Relaxed structures: CoCuSi2

Biaxial strain was applied to CoCuSi2 in the (001) plane. Positive strain is tensile. Indices refer to the conventional cell of the ordered crystal (Pmc21). The atoms and the rest of the lattice relaxed, so that the only stress is the imposed one.

CoCuSi2 (Pmc21), -1% biaxial strain in the (001) plane, relaxed in PBEsol:
{"group": "Pmc2_1", "cell": {"a": 3.293, "b": 5.59, "c": 5.223}, "sites": [["Co", "2a", 0, 0.0676, 0.5116], ["Cu", "2b", 0.5, 0.4357, 0.4949], ["Si", "2a", 0, 0.3107, 0.1716], ["Si", "2b", 0.5, 0.1473, 0.8218]]}

CoCuSi2 (Pmc21), +1% biaxial strain in the (001) plane, relaxed in PBEsol:
{"group": "Pmc2_1", "cell": {"a": 3.36, "b": 5.702, "c": 5.132}, "sites": [["Co", "2a", 0, 0.0633, 0.5114], ["Cu", "2b", 0.5, 0.4369, 0.4963], ["Si", "2a", 0, 0.3114, 0.172], ["Si", "2b", 0.5, 0.1449, 0.8204]]}

CoCuSi2 (Pmc21), +2% biaxial strain in the (001) plane, relaxed in PBEsol:
{"group": "Pmc2_1", "cell": {"a": 3.393, "b": 5.759, "c": 5.078}, "sites": [["Co", "2a", 0, 0.0608, 0.5115], ["Cu", "2b", 0.5, 0.4379, 0.4968], ["Si", "2a", 0, 0.3118, 0.1722], ["Si", "2b", 0.5, 0.1434, 0.8194]]}

CoCuSi2 (Pmc21), +2% biaxial strain in the (001) plane, other dimensions held, relaxed in PBEsol:
{"group": "Pmc2_1", "cell": {"a": 3.393, "b": 5.759, "c": 5.178}, "sites": [["Co", "2a", 0, 0.0617, 0.5103], ["Cu", "2b", 0.5, 0.4378, 0.4976], ["Si", "2a", 0, 0.3103, 0.173], ["Si", "2b", 0.5, 0.1442, 0.8191]]}
